Relaxed structures: Ba2Ge

In Ba2Ge, one Ge atom in 8 was replaced by Al, Ga or Sn. All runs used one cell of 24 atoms, in which the atoms and the lattice relaxed.

Ba2Ge (Pnma), relaxed in PBEsol (GPAW):
{"group": "Pnma", "cell": {"a": 8.356, "b": 5.338, "c": 10.05}, "sites": [["Ba", "4c", 0.022, 0.75, 0.8272], ["Ba", "4c", 0.1464, 0.75, 0.4171], ["Ge", "4c", 0.249, 0.75, 0.1027]]}

Ba2Ge (Pnma), relaxed in SCAN (VASP):
{"group": "Pnma", "cell": {"a": 8.437, "b": 5.42, "c": 10.129}, "sites": [["Ba", "4c", 0.02, 0.25, 0.8274], ["Ba", "4c", 0.1478, 0.25, 0.4165], ["Ge", "4c", 0.2496, 0.25, 0.101]]}

Al substituting for Ge in Ba2Ge (Pnma), 1 in 8, spin-polarized, relaxed in PBEsol (GPAW):
24
Lattice="-8.3676 5.3341 0.0004 8.3676 5.3341 -0.0004 0.0006 -5.3341 -10.1294" pbc="T T T"
Ba 2.959 -1.368 -9.272
Ba -5.409 -1.299 -9.271
Ge -2.086 -1.338 -9.056
Ge -2.086 4.005 -9.056
Ba 0.206 -4.001 -8.383
Ba 0.164 1.334 -8.318
Ba 4.36 1.334 -6.857
Ba -3.97 1.334 -6.782
Ge 2.089 -1.345 -6.121
Ge 2.089 4.012 -6.121
Ba -1.234 -1.338 -5.894
Ba -1.234 4.005 -5.894
Ba 1.197 6.668 -4.29
Ba 1.265 1.334 -4.245
Ge -2.063 1.334 -3.995
Ge -2.135 6.668 -4.019
Ba -4.375 4.011 -3.325
Ba 3.993 3.99 -3.326
Ba -0.225 3.941 -1.769
Ba -0.225 9.394 -1.769
Ge 2.09 1.334 -1.076
Al 2.083 6.668 -1.08
Ba -2.909 6.668 -0.826
Ba 5.462 6.668 -0.807

Ga substituting for Ge in Ba2Ge (Pnma), 1 in 8, relaxed in PBEsol (GPAW):
24
Lattice="-8.3487 5.3263 0.0141 8.3487 5.3263 -0.0141 0.0171 -5.3263 -10.0974" pbc="T T T"
Ba -5.396 -1.321 -9.255
Ba 2.953 -1.342 -9.269
Ge -2.074 -1.345 -9.031
Ge -2.074 4.009 -9.031
Ba 0.22 -3.995 -8.348
Ba 0.188 1.332 -8.318
Ba -3.961 1.332 -6.777
Ba 4.369 1.332 -6.839
Ge 2.099 -1.349 -6.106
Ge 2.099 4.012 -6.106
Ba -1.214 -1.334 -5.876
Ba -1.214 3.997 -5.876
Ba 1.251 1.332 -4.235
Ba 1.251 6.658 -4.211
Ge -2.073 1.332 -3.977
Ge -2.092 6.658 -3.996
Ba -4.342 4.024 -3.315
Ba 4.007 3.965 -3.329
Ba -0.215 3.95 -1.757
Ba -0.215 9.366 -1.757
Ge 2.091 1.332 -1.078
Ga 2.062 6.658 -1.045
Ba -2.903 6.658 -0.811
Ba 5.387 6.658 -0.828

Sn substituting for Ge in Ba2Ge (Pnma), 1 in 8, relaxed in PBEsol (GPAW):
24
Lattice="-8.3898 5.3719 -0.0177 8.3898 5.3719 0.0177 -0.0213 -5.3719 -10.1044" pbc="T T T"
Ba 2.97 -1.406 -9.217
Ba -5.42 -1.28 -9.234
Ge -2.097 -1.337 -9.066
Ge -2.097 4.023 -9.066
Ba 0.163 -4.029 -8.362
Ba 0.12 1.343 -8.291
Ba -4.017 1.343 -6.754
Ba 4.344 1.343 -6.817
Ge 2.082 -1.341 -6.075
Ge 2.082 4.027 -6.075
Ba -1.256 -1.347 -5.89
Ba -1.256 4.033 -5.89
Ba 1.121 6.715 -4.326
Ba 1.271 1.343 -4.215
Ge -2.066 1.343 -4.031
Ge -2.181 6.715 -4.049
Ba -4.4 4.003 -3.31
Ba 3.99 4.054 -3.292
Ba -0.195 3.982 -1.758
Ba -0.195 9.448 -1.758
Sn 2.103 6.715 -1.077
Ge 2.084 1.343 -1.025
Ba -2.945 6.715 -0.861
Ba 5.539 6.715 -0.814

Sn substituting for Ge in Ba2Ge (Pnma), 1 in 8, relaxed in SCAN (VASP):
24
Lattice="-8.4983 5.4598 -0.0196 8.4983 5.4598 0.0196 -0.0237 -5.4598 -10.1542" pbc="T T T"
Ba -5.491 -1.293 -9.267
Ba 3.007 -1.437 -9.247
Ge -2.125 -1.356 -9.138
Ge -2.125 4.086 -9.138
Ba 0.144 -4.095 -8.403
Ba 0.088 1.365 -8.344
Ba 4.373 1.365 -6.856
Ba -4.086 1.365 -6.767
Ge 2.107 -1.395 -6.07
Ge 2.107 4.125 -6.07
Ba -1.272 -1.371 -5.933
Ba -1.272 4.101 -5.933
Ba 1.129 6.825 -4.316
Ba 1.291 1.365 -4.238
Ge -2.064 1.365 -4.087
Ge -2.213 6.825 -4.103
Ba -4.441 4.07 -3.34
Ba 4.057 4.12 -3.32
Ba -0.18 4.046 -1.759
Ba -0.18 9.604 -1.759
Ge 2.093 1.365 -1.011
Sn 2.148 6.825 -1.035
Ba -2.995 6.825 -0.882
Ba 5.616 6.825 -0.833
